Relaxed structures: In3GaP2As2

In In3GaP2As2, one P atom in 12 (site 1 of 4) was replaced by Se, Sn or Sb. All runs used one cell of 48 atoms, in which the atoms and the lattice relaxed.

In3GaP2As2 (R3m), relaxed in r2SCAN+D3(BJ)-ATM:
{"group": "R3m", "cell": {"a": 4.152, "c": 81.659}, "sites": [["As", "3a", 0, 0, 0.25], ["As", "3a", 0, 0, 0.6224], ["As", "3a", 0, 0, 0.7522], ["As", "3a", 0, 0, 0.9999], ["Ga", "3a", 0, 0, 0.1569], ["Ga", "3a", 0, 0, 0.2798], ["In", "3a", 0, 0, 0.032], ["In", "3a", 0, 0, 0.407], ["In", "3a", 0, 0, 0.5298], ["In", "3a", 0, 0, 0.6547], ["In", "3a", 0, 0, 0.7843], ["In", "3a", 0, 0, 0.9048], ["P", "3a", 0, 0, 0.128], ["P", "3a", 0, 0, 0.3759], ["P", "3a", 0, 0, 0.4985], ["P", "3a", 0, 0, 0.8737]]}

In3GaP2As2 (R3m), relaxed in HISS:
{"group": "R3m", "cell": {"a": 4.14, "c": 81.398}, "sites": [["As", "3a", 0, 0, 0.0001], ["As", "3a", 0, 0, 0.2479], ["As", "3a", 0, 0, 0.3775], ["As", "3a", 0, 0, 0.7501], ["Ga", "3a", 0, 0, 0.7201], ["Ga", "3a", 0, 0, 0.8432], ["In", "3a", 0, 0, 0.0952], ["In", "3a", 0, 0, 0.2158], ["In", "3a", 0, 0, 0.3452], ["In", "3a", 0, 0, 0.4701], ["In", "3a", 0, 0, 0.593], ["In", "3a", 0, 0, 0.9679], ["P", "3a", 0, 0, 0.1263], ["P", "3a", 0, 0, 0.5014], ["P", "3a", 0, 0, 0.6241], ["P", "3a", 0, 0, 0.8721]]}

Se substituting for P (site 1 of 4) in In3GaP2As2 (R3m), 1 in 12, relaxed in r2SCAN:
48
Lattice="6.29 3.6316 0.0035 6.2854 -3.6235 0.0018 -2.1082 -1.2172 -27.3637" pbc="T T T"
In 4.183 -2.42 -26.405
In 8.372 -2.417 -26.403
In 6.279 1.206 -26.403
As 4.186 -2.418 -23.748
As 8.369 -2.416 -23.746
As 6.279 1.204 -23.746
Ga -0.007 -0.011 -23.034
Ga 4.179 0.002 -23.033
Ga 8.382 0.004 -23.031
As -0.008 -0.033 -20.554
As 4.159 0.012 -20.552
As 8.399 0.014 -20.55
In 6.279 -1.21 -19.738
In 2.087 -1.212 -19.581
In 4.186 2.417 -19.58
P 2.089 -1.209 -17.013
Se 6.281 -1.209 -16.995
P 4.189 2.416 -17.011
In 4.069 -2.486 -16.036
In 2.209 1.143 -16.034
In 6.286 1.345 -16.033
P 4.184 -2.419 -13.505
P 8.369 -2.416 -13.503
P 6.279 1.203 -13.503
Ga -0.005 -0.008 -12.84
Ga 4.183 0.002 -12.838
Ga 8.383 0.005 -12.836
P 6.277 -3.627 -10.48
P 4.184 -0.003 -10.48
P 8.374 0 -10.478
In 2.087 -1.212 -9.635
In 6.279 -1.21 -9.631
In 4.186 2.417 -9.634
As 2.091 -1.21 -7.004
As 6.283 -1.207 -7
As 4.189 2.419 -7.002
In 4.187 -2.418 -6.04
In 2.094 1.208 -6.04
In 6.285 1.212 -6.038
P 4.189 -2.417 -3.487
P 2.095 1.209 -3.487
P 6.286 1.213 -3.485
In -0.001 -0.001 -2.64
In 4.191 0.002 -2.638
In 8.382 0.005 -2.64
As 0.002 0.001 0
As 4.194 0.004 0.002
As 8.386 0.007 -0.001

Se substituting for P (site 1 of 4) in In3GaP2As2 (R3m), 1 in 12, relaxed in PBEsol (doubtful: it relaxed to a cell whose proportions differ from the given one's by over 8%):
48
Lattice="6.2639 3.6164 0.0031 6.26 -3.6098 0.0015 -2.098 -1.2113 -27.2611" pbc="T T T"
In 4.167 -2.41 -26.306
In 8.338 -2.408 -26.304
In 6.255 1.201 -26.304
As 4.17 -2.408 -23.66
As 8.336 -2.407 -23.659
As 6.254 1.199 -23.659
Ga -0.006 -0.01 -22.951
Ga 4.163 0.002 -22.949
Ga 8.348 0.004 -22.948
As -0.008 -0.034 -20.476
As 4.141 0.013 -20.475
As 8.367 0.015 -20.473
In 6.254 -1.205 -19.654
In 2.08 -1.207 -19.5
In 4.169 2.407 -19.498
P 2.082 -1.204 -16.945
Se 6.257 -1.203 -16.927
P 4.173 2.408 -16.943
In 4.057 -2.474 -15.974
In 2.2 1.14 -15.972
In 6.262 1.337 -15.971
P 4.168 -2.409 -13.45
P 8.335 -2.407 -13.448
P 6.254 1.198 -13.448
Ga -0.005 -0.008 -12.797
Ga 4.165 0.002 -12.795
Ga 8.349 0.004 -12.794
P 6.253 -3.613 -10.44
P 4.169 -0.002 -10.44
P 8.341 0 -10.438
In 2.08 -1.207 -9.602
In 6.255 -1.205 -9.597
In 4.169 2.407 -9.6
As 2.083 -1.206 -6.98
As 6.258 -1.203 -6.976
As 4.172 2.409 -6.979
In 4.17 -2.408 -6.016
In 2.085 1.203 -6.016
In 6.259 1.207 -6.014
P 4.172 -2.407 -3.475
P 2.086 1.204 -3.475
P 6.26 1.207 -3.474
In -0.001 -0.001 -2.634
In 4.173 0.001 -2.632
In 8.348 0.004 -2.635
As 0.002 0.001 -0.004
As 4.176 0.003 -0.003
As 8.351 0.006 -0.006

Se substituting for P (site 1 of 4) in In3GaP2As2 (R3m), 1 in 12, relaxed in r2SCAN+D3(BJ)-ATM:
48
Lattice="6.2634 3.6162 0.0035 6.2609 -3.6119 0.0018 -2.0993 -1.212 -27.2514" pbc="T T T"
In 4.166 -2.412 -26.293
In 8.338 -2.411 -26.291
In 6.253 1.2 -26.291
As 4.169 -2.411 -23.648
As 8.336 -2.409 -23.646
As 6.254 1.197 -23.646
Ga -0.008 -0.011 -22.94
Ga 4.161 0 -22.938
Ga 8.347 0.001 -22.936
As -0.008 -0.032 -20.469
As 4.142 0.01 -20.467
As 8.365 0.012 -20.465
In 6.253 -1.207 -19.651
In 2.079 -1.209 -19.499
In 4.167 2.406 -19.497
P 2.082 -1.206 -16.942
Se 6.256 -1.206 -16.923
P 4.171 2.407 -16.94
In 4.053 -2.478 -15.968
In 2.2 1.137 -15.966
In 6.259 1.338 -15.965
P 4.169 -2.411 -13.446
P 8.336 -2.409 -13.444
P 6.254 1.197 -13.444
Ga -0.006 -0.008 -12.793
Ga 4.165 0 -12.791
Ga 8.348 0.002 -12.789
P 6.254 -3.615 -10.44
P 4.168 -0.003 -10.44
P 8.341 -0.002 -10.438
In 2.08 -1.208 -9.6
In 6.255 -1.207 -9.596
In 4.168 2.407 -9.598
As 2.083 -1.206 -6.979
As 6.258 -1.205 -6.975
As 4.172 2.409 -6.977
In 4.17 -2.41 -6.017
In 2.085 1.203 -6.016
In 6.259 1.205 -6.015
P 4.173 -2.409 -3.473
P 2.086 1.204 -3.473
P 6.26 1.206 -3.471
In -0.002 -0.001 -2.629
In 4.173 0 -2.627
In 8.348 0.002 -2.629
As 0.002 0.001 0.001
As 4.177 0.003 0.003
As 8.352 0.004 0

Sn substituting for P (site 1 of 4) in In3GaP2As2 (R3m), 1 in 12, relaxed in r2SCAN:
48
Lattice="6.2714 3.6208 0.0003 6.2717 -3.6214 0.0001 -2.0914 -1.2075 -27.5214" pbc="T T T"
In 4.186 -2.412 -26.58
In 8.354 -2.412 -26.58
In 6.27 1.199 -26.58
As 4.196 -2.406 -23.936
As 8.345 -2.406 -23.937
As 6.27 1.187 -23.937
Ga -0.001 -0.031 -23.18
Ga 4.154 0.014 -23.18
Ga 8.386 0.014 -23.18
As -0.002 -0.039 -20.733
As 4.146 0.018 -20.733
As 8.393 0.017 -20.732
In 6.269 -1.209 -19.879
In 2.089 -1.208 -19.685
In 4.179 2.413 -19.684
Sn 6.272 -1.207 -17.164
P 2.09 -1.208 -17.101
P 4.18 2.414 -17.101
In 4.078 -2.474 -16.118
In 2.193 1.146 -16.117
In 6.271 1.326 -16.117
P 4.157 -2.428 -13.552
P 2.115 1.193 -13.552
P 6.272 1.235 -13.552
Ga 6.272 -3.617 -12.868
Ga 4.185 -0.002 -12.868
Ga 8.359 -0.002 -12.869
P 6.272 -3.612 -10.504
P 4.19 -0.005 -10.504
P 8.354 -0.005 -10.504
In 2.091 -1.207 -9.669
In 4.181 2.414 -9.669
In 6.272 -1.207 -9.642
As 2.091 -1.208 -7.033
As 6.273 -1.206 -7.014
As 10.452 -1.207 -7.033
In 4.179 -2.415 -6.064
In 2.094 1.203 -6.063
In 6.27 1.212 -6.063
P 4.182 -2.414 -3.511
P 2.092 1.204 -3.511
P 6.27 1.209 -3.511
In 0 0.001 -2.654
In 4.182 -0.001 -2.654
In 8.362 -0.001 -2.668
As 0 0 -0.019
As 4.181 -0.001 -0.019
As 8.361 -0.001 -0.038

Sn substituting for P (site 1 of 4) in In3GaP2As2 (R3m), 1 in 12, relaxed in PBEsol (doubtful: it relaxed to a cell whose proportions differ from the given one's by over 8%):
48
Lattice="6.2502 3.6086 0.0003 6.2508 -3.6096 0.0001 -2.0843 -1.2034 -27.3897" pbc="T T T"
In 4.173 -2.403 -26.451
In 8.326 -2.403 -26.452
In 6.249 1.194 -26.452
As 4.184 -2.397 -23.817
As 8.316 -2.397 -23.818
As 6.25 1.182 -23.818
Ga -0.001 -0.031 -23.071
Ga 4.14 0.014 -23.071
Ga 8.359 0.014 -23.07
As -0.001 -0.041 -20.624
As 4.131 0.019 -20.624
As 8.367 0.018 -20.624
In 6.249 -1.205 -19.78
In 2.082 -1.204 -19.574
In 4.165 2.405 -19.574
Sn 6.251 -1.203 -17.073
P 2.083 -1.204 -17.009
P 4.166 2.406 -17.009
In 4.061 -2.468 -16.038
In 2.188 1.141 -16.037
In 6.249 1.324 -16.037
P 4.144 -2.42 -13.485
P 2.107 1.189 -13.485
P 6.251 1.23 -13.485
Ga 6.251 -3.603 -12.82
Ga 4.173 -0.004 -12.82
Ga 8.328 -0.004 -12.821
P 6.251 -3.599 -10.457
P 4.176 -0.005 -10.457
P 8.325 -0.006 -10.458
In 2.084 -1.203 -9.632
In 6.251 -1.203 -9.602
In 4.167 2.406 -9.632
As 2.084 -1.205 -7.004
As 6.252 -1.203 -6.982
As 10.417 -1.203 -7.004
In 4.165 -2.408 -6.037
In 2.088 1.198 -6.037
In 6.249 1.209 -6.036
P 4.169 -2.406 -3.495
P 2.085 1.2 -3.495
P 6.248 1.205 -3.495
In 8.333 -0.001 -2.662
In 6.251 -3.609 -2.646
In 4.168 -0.001 -2.646
As 0 0 -0.02
As 4.167 -0.001 -0.02
As 8.333 -0.001 -0.041

Sn substituting for P (site 1 of 4) in In3GaP2As2 (R3m), 1 in 12, relaxed in r2SCAN+D3(BJ)-ATM:
48
Lattice="6.2463 3.6063 0.0003 6.2468 -3.607 0.0001 -2.0829 -1.2026 -27.4271" pbc="T T T"
In 4.17 -2.402 -26.486
In 8.321 -2.402 -26.487
In 6.245 1.194 -26.487
As 4.18 -2.396 -23.853
As 8.311 -2.396 -23.854
As 6.246 1.182 -23.854
Ga -0.001 -0.031 -23.102
Ga 4.137 0.014 -23.102
Ga 8.354 0.014 -23.101
As -0.001 -0.04 -20.663
As 4.129 0.019 -20.663
As 8.361 0.018 -20.662
In 6.245 -1.204 -19.811
In 2.081 -1.203 -19.614
In 4.163 2.403 -19.614
Sn 6.247 -1.202 -17.107
P 2.082 -1.203 -17.042
P 4.163 2.404 -17.042
In 4.062 -2.464 -16.06
In 2.184 1.142 -16.06
In 6.245 1.32 -16.06
P 4.141 -2.419 -13.504
P 2.106 1.188 -13.504
P 6.246 1.23 -13.504
Ga 6.247 -3.602 -12.827
Ga 4.169 -0.003 -12.827
Ga 8.324 -0.003 -12.827
P 6.247 -3.597 -10.469
P 4.173 -0.005 -10.469
P 8.32 -0.005 -10.47
In 2.082 -1.203 -9.637
In 6.247 -1.202 -9.609
In 4.164 2.404 -9.637
As 2.082 -1.204 -7.012
As 6.248 -1.202 -6.991
As 10.41 -1.202 -7.011
In 4.162 -2.406 -6.042
In 2.086 1.198 -6.042
In 6.245 1.208 -6.042
P 4.166 -2.404 -3.499
P 2.083 1.199 -3.499
P 6.244 1.204 -3.499
In 8.328 -0.001 -2.659
In 6.247 -3.606 -2.644
In 4.165 -0.001 -2.644
As 0 0 -0.02
As 4.164 -0.001 -0.019
As 8.328 -0.001 -0.039

Sb substituting for P (site 1 of 4) in In3GaP2As2 (R3m), 1 in 12, relaxed in r2SCAN:
48
Lattice="6.2817 3.6267 0.0002 6.2817 -3.6267 0.0001 -2.0944 -1.2092 -27.4369" pbc="T T T"
In 4.192 -2.416 -26.49
In 8.37 -2.416 -26.49
In 6.281 1.203 -26.49
As 4.2 -2.411 -23.845
As 8.363 -2.411 -23.845
As 6.281 1.194 -23.845
Ga 0 -0.025 -23.091
Ga 4.166 0.012 -23.091
Ga 8.396 0.012 -23.091
As 0 -0.038 -20.642
As 4.154 0.019 -20.642
As 8.408 0.019 -20.641
In 6.281 -1.209 -19.826
In 2.093 -1.209 -19.618
In 4.187 2.418 -19.618
Sb 6.281 -1.209 -17.063
P 2.093 -1.209 -17.048
P 4.187 2.418 -17.048
In 4.049 -2.498 -16.092
In 2.232 1.128 -16.092
In 6.281 1.369 -16.092
P 4.169 -2.429 -13.531
P 2.113 1.198 -13.531
P 6.281 1.231 -13.531
Ga 0 -0.001 -12.848
Ga 4.187 0 -12.848
Ga 8.376 0 -12.849
P 6.282 -3.619 -10.486
P 4.195 -0.004 -10.486
P 8.368 -0.004 -10.486
In 2.094 -1.209 -9.651
In 4.187 2.418 -9.651
In 6.282 -1.209 -9.629
As 2.094 -1.21 -7.016
As 6.282 -1.208 -7
As 10.469 -1.208 -7.016
In 4.186 -2.419 -6.051
In 2.097 1.206 -6.051
In 6.281 1.213 -6.051
P 4.188 -2.417 -3.499
P 2.095 1.207 -3.499
P 6.28 1.211 -3.499
In 8.375 0 -2.656
In 0 0.001 -2.645
In 4.188 0 -2.645
As 0 0 -0.011
As 4.188 0 -0.011
As 8.375 0 -0.025

Sb substituting for P (site 1 of 4) in In3GaP2As2 (R3m), 1 in 12, relaxed in PBEsol (doubtful: it relaxed to a cell whose proportions differ from the given one's by over 8%):
48
Lattice="6.2578 3.6129 0.0002 6.2579 -3.6131 0.0001 -2.0867 -1.2048 -27.3518" pbc="T T T"
In 4.176 -2.406 -26.407
In 8.337 -2.406 -26.408
In 6.257 1.197 -26.408
As 4.185 -2.401 -23.772
As 8.329 -2.401 -23.772
As 6.257 1.188 -23.772
Ga -0.001 -0.026 -23.024
Ga 4.149 0.012 -23.024
Ga 8.365 0.012 -23.024
As 0 -0.042 -20.575
As 4.135 0.02 -20.575
As 8.379 0.02 -20.575
In 6.257 -1.205 -19.758
In 2.085 -1.205 -19.54
In 4.171 2.408 -19.54
P 2.085 -1.205 -16.986
Sb 6.257 -1.205 -17.006
P 4.171 2.408 -16.986
In 4.032 -2.489 -16.029
In 2.224 1.124 -16.029
In 6.257 1.364 -16.029
P 4.154 -2.419 -13.484
P 2.104 1.194 -13.484
P 6.258 1.225 -13.484
Ga 6.258 -3.612 -12.816
Ga 4.173 0 -12.816
Ga 8.343 -0.001 -12.817
P 6.258 -3.604 -10.456
P 4.179 -0.004 -10.456
P 8.336 -0.005 -10.456
In 2.086 -1.205 -9.627
In 6.258 -1.204 -9.602
In 4.172 2.409 -9.627
As 2.086 -1.206 -7
As 6.259 -1.204 -6.981
As 10.429 -1.204 -6.999
In 4.17 -2.41 -6.033
In 2.089 1.201 -6.033
In 6.256 1.209 -6.033
P 4.173 -2.408 -3.49
P 2.087 1.201 -3.49
P 6.256 1.206 -3.49
In 8.343 -0.001 -2.656
In 0 0.001 -2.644
In 4.172 -0.001 -2.644
As 0 0 -0.016
As 4.172 -0.001 -0.015
As 8.343 -0.001 -0.032

Sb substituting for P (site 1 of 4) in In3GaP2As2 (R3m), 1 in 12, relaxed in r2SCAN+D3(BJ)-ATM:
48
Lattice="6.2567 3.6123 0.0002 6.2567 -3.6123 0.0001 -2.0861 -1.2044 -27.3396" pbc="T T T"
In 4.175 -2.406 -26.393
In 8.337 -2.406 -26.394
In 6.256 1.198 -26.394
As 4.184 -2.401 -23.759
As 8.329 -2.401 -23.76
As 6.256 1.189 -23.76
Ga 0 -0.025 -23.011
Ga 4.149 0.012 -23.011
Ga 8.363 0.012 -23.011
As 0 -0.039 -20.57
As 4.137 0.019 -20.57
As 8.376 0.019 -20.57
In 6.256 -1.204 -19.757
In 2.085 -1.204 -19.546
In 4.171 2.408 -19.546
P 2.085 -1.204 -16.988
Sb 6.256 -1.204 -17.003
P 4.171 2.408 -16.988
In 4.032 -2.488 -16.032
In 2.224 1.124 -16.032
In 6.256 1.364 -16.032
P 4.152 -2.419 -13.481
P 2.104 1.193 -13.481
P 6.256 1.225 -13.481
Ga 0 0 -12.805
Ga 4.171 0 -12.805
Ga 8.342 0 -12.805
P 6.257 -3.604 -10.45
P 4.178 -0.004 -10.45
P 8.335 -0.004 -10.45
In 2.085 -1.204 -9.618
In 6.257 -1.204 -9.595
In 4.171 2.408 -9.618
As 2.086 -1.205 -6.994
As 6.258 -1.204 -6.977
As 10.427 -1.204 -6.993
In 4.169 -2.409 -6.029
In 2.089 1.201 -6.029
In 6.255 1.208 -6.029
P 4.172 -2.408 -3.486
P 2.087 1.202 -3.486
P 6.255 1.206 -3.486
In 0 0.001 -2.635
In 4.172 0 -2.635
In 8.342 0 -2.647
As 0 0 -0.011
As 4.171 0 -0.011
As 8.342 0 -0.026

Sb substituting for P (site 1 of 4) in In3GaP2As2 (R3m), 1 in 12, relaxed in HISS:
48
Lattice="6.2381 3.6016 0.0002 6.2382 -3.6017 0.0001 -2.0799 -1.2008 -27.2546" pbc="T T T"
In 4.162 -2.399 -26.319
In 8.313 -2.399 -26.32
In 6.238 1.196 -26.32
As 4.17 -2.394 -23.693
As 8.306 -2.394 -23.694
As 6.238 1.187 -23.694
Ga 0 -0.024 -22.939
Ga 4.138 0.012 -22.939
Ga 8.338 0.011 -22.939
As -0.001 -0.038 -20.499
As 4.126 0.018 -20.499
As 8.349 0.018 -20.499
In 6.237 -1.201 -19.691
In 2.079 -1.201 -19.486
In 4.158 2.401 -19.486
P 2.079 -1.201 -16.934
Sb 6.238 -1.201 -16.949
P 4.159 2.401 -16.934
In 4.022 -2.48 -15.989
In 2.216 1.121 -15.989
In 6.238 1.358 -15.989
P 4.14 -2.412 -13.448
P 2.098 1.19 -13.448
P 6.238 1.222 -13.448
Ga 0 0 -12.762
Ga 4.158 0 -12.762
Ga 8.317 0 -12.762
P 6.238 -3.594 -10.409
P 4.165 -0.004 -10.409
P 8.311 -0.004 -10.409
In 2.079 -1.201 -9.582
In 6.238 -1.201 -9.562
In 4.158 2.401 -9.582
As 2.079 -1.201 -6.964
As 6.239 -1.2 -6.951
As 10.396 -1.2 -6.964
In 4.157 -2.402 -6.009
In 2.082 1.198 -6.009
In 6.237 1.204 -6.009
P 4.159 -2.401 -3.475
P 2.08 1.199 -3.475
P 6.237 1.202 -3.474
In 0 0 -2.631
In 4.159 0 -2.631
In 8.317 0 -2.639
As 0 0 -0.013
As 4.159 0 -0.013
As 8.317 0 -0.025
